Relaxed structures: Zn

A uniaxial stress strained pure Zn along [0001]. Positive strain is tensile. The atoms and the rest of the lattice relaxed, so that the only stress is the imposed one.

Zn (P63/mmc), -1% uniaxial strain along [0001], relaxed in PBE (VASP):
{"group": "P6_3/mmc", "cell": {"a": 2.634, "c": 5.066}, "sites": [["Zn", "2c", "1/3", "2/3", 0.25]]}

Zn (P63/mmc), +1% uniaxial strain along [0001], relaxed in PBE (VASP):
{"group": "P6_3/mmc", "cell": {"a": 2.631, "c": 5.168}, "sites": [["Zn", "2c", "1/3", "2/3", 0.25]]}

Zn (P63/mmc), +2% uniaxial strain along [0001], relaxed in PBE (VASP):
{"group": "P6_3/mmc", "cell": {"a": 2.63, "c": 5.219}, "sites": [["Zn", "2c", "1/3", "2/3", 0.25]]}

Zn (P63/mmc), +2% uniaxial strain along [0001], other dimensions held, relaxed in PBE (VASP):
{"group": "P6_3/mmc", "cell": {"a": 2.632, "c": 5.219}, "sites": [["Zn", "2c", "1/3", "2/3", 0.25]]}
